Relaxed structures: BeZn3Se4

In BeZn3Se4, every Zn atom was replaced by Mg, Mn or Cd. Each began in the structure of BeZn3Se4, and the atoms and the lattice relaxed within its symmetry.

BeZn3Se4 (R3m), relaxed in CAM-B3LYP+SOC:
{"group": "R3m", "cell": {"a": 3.939, "c": 38.719}, "sites": [["Be", "3a", 0, 0, 0.9993], ["Se", "3a", 0, 0, 0.1893], ["Se", "3a", 0, 0, 0.4365], ["Se", "3a", 0, 0, 0.6833], ["Se", "3a", 0, 0, 0.942], ["Zn", "3a", 0, 0, 0.2527], ["Zn", "3a", 0, 0, 0.4999], ["Zn", "3a", 0, 0, 0.7469]]}

BeMg3Se4 (R3m), relaxed in PBEsol:
{"group": "R3m", "cell": {"a": 4.035, "c": 40.38}, "sites": [["Be", "3a", 0, 0, 0.999], ["Mg", "3a", 0, 0, 0.2538], ["Mg", "3a", 0, 0, 0.4994], ["Mg", "3a", 0, 0, 0.7451], ["Se", "3a", 0, 0, 0.1906], ["Se", "3a", 0, 0, 0.4362], ["Se", "3a", 0, 0, 0.6814], ["Se", "3a", 0, 0, 0.9445]]}

BeMg3Se4 (R3m), relaxed in r2SCAN:
{"group": "R3m", "cell": {"a": 4.057, "c": 40.359}, "sites": [["Be", "3a", 0, 0, 0.0013], ["Mg", "3a", 0, 0, 0.2544], ["Mg", "3a", 0, 0, 0.5004], ["Mg", "3a", 0, 0, 0.7463], ["Se", "3a", 0, 0, 0.0561], ["Se", "3a", 0, 0, 0.3182], ["Se", "3a", 0, 0, 0.5637], ["Se", "3a", 0, 0, 0.8096]]}

BeMg3Se4 (R3m), relaxed in CAM-B3LYP+SOC:
{"group": "R3m", "cell": {"a": 4.057, "c": 40.259}, "sites": [["Be", "3a", 0, 0, 0.0015], ["Mg", "3a", 0, 0, 0.2542], ["Mg", "3a", 0, 0, 0.5003], ["Mg", "3a", 0, 0, 0.7463], ["Se", "3a", 0, 0, 0.0563], ["Se", "3a", 0, 0, 0.3181], ["Se", "3a", 0, 0, 0.5637], ["Se", "3a", 0, 0, 0.8097]]}

BeMn3Se4 (R3m), spin-polarized, not the ground state, relaxed in PBEsol:
{"group": "R3m", "cell": {"a": 3.928, "c": 40.092}, "sites": [["Be", "3a", 0, 0, 0.0003], ["Mn", "3a", 0, 0, 0.2555], ["Mn", "3a", 0, 0, 0.5011], ["Mn", "3a", 0, 0, 0.7472], ["Se", "3a", 0, 0, 0.0556], ["Se", "3a", 0, 0, 0.3177], ["Se", "3a", 0, 0, 0.5633], ["Se", "3a", 0, 0, 0.8093]]}

BeMn3Se4 (R3m), spin-polarized, not the ground state, relaxed in r2SCAN:
{"group": "R3m", "cell": {"a": 4.022, "c": 40.489}, "sites": [["Be", "3a", 0, 0, 0.9992], ["Mn", "3a", 0, 0, 0.2534], ["Mn", "3a", 0, 0, 0.4991], ["Mn", "3a", 0, 0, 0.7447], ["Se", "3a", 0, 0, 0.1907], ["Se", "3a", 0, 0, 0.4363], ["Se", "3a", 0, 0, 0.682], ["Se", "3a", 0, 0, 0.9444]]}

BeMn3Se4 (R3m), spin-polarized, not the ground state, relaxed in r2SCAN+rVV10:
{"group": "R3m", "cell": {"a": 4.0, "c": 40.403}, "sites": [["Be", "3a", 0, 0, 0.0007], ["Mn", "3a", 0, 0, 0.2554], ["Mn", "3a", 0, 0, 0.501], ["Mn", "3a", 0, 0, 0.7467], ["Se", "3a", 0, 0, 0.0555], ["Se", "3a", 0, 0, 0.318], ["Se", "3a", 0, 0, 0.5636], ["Se", "3a", 0, 0, 0.8092]]}

BeMn3Se4 (R3m), held on the lattice of BeZn3Se4, spin-polarized, relaxed in HSE06:
{"group": "R3m", "cell": {"a": 3.935, "c": 38.708}, "sites": [["Be", "3a", 0, 0, 0.0002], ["Mn", "3a", 0, 0, 0.254], ["Mn", "3a", 0, 0, 0.4993], ["Mn", "3a", 0, 0, 0.7445], ["Se", "3a", 0, 0, 0.1906], ["Se", "3a", 0, 0, 0.4358], ["Se", "3a", 0, 0, 0.6809], ["Se", "3a", 0, 0, 0.9447]]}

BeMn3Se4 (R3m), held on the lattice of BeZn3Se4, spin-polarized, relaxed in PBEsol:
{"group": "R3m", "cell": {"a": 3.897, "c": 38.291}, "sites": [["Be", "3a", 0, 0, 0.0004], ["Mn", "3a", 0, 0, 0.2526], ["Mn", "3a", 0, 0, 0.4999], ["Mn", "3a", 0, 0, 0.7458], ["Se", "3a", 0, 0, 0.1895], ["Se", "3a", 0, 0, 0.4366], ["Se", "3a", 0, 0, 0.682], ["Se", "3a", 0, 0, 0.9433]]}

BeMn3Se4 (R3m), held on the lattice of BeZn3Se4, spin-polarized, relaxed in r2SCAN:
{"group": "R3m", "cell": {"a": 3.921, "c": 38.52}, "sites": [["Be", "3a", 0, 0, 0.0003], ["Mn", "3a", 0, 0, 0.2538], ["Mn", "3a", 0, 0, 0.4993], ["Mn", "3a", 0, 0, 0.7447], ["Se", "3a", 0, 0, 0.1905], ["Se", "3a", 0, 0, 0.4358], ["Se", "3a", 0, 0, 0.6813], ["Se", "3a", 0, 0, 0.9444]]}
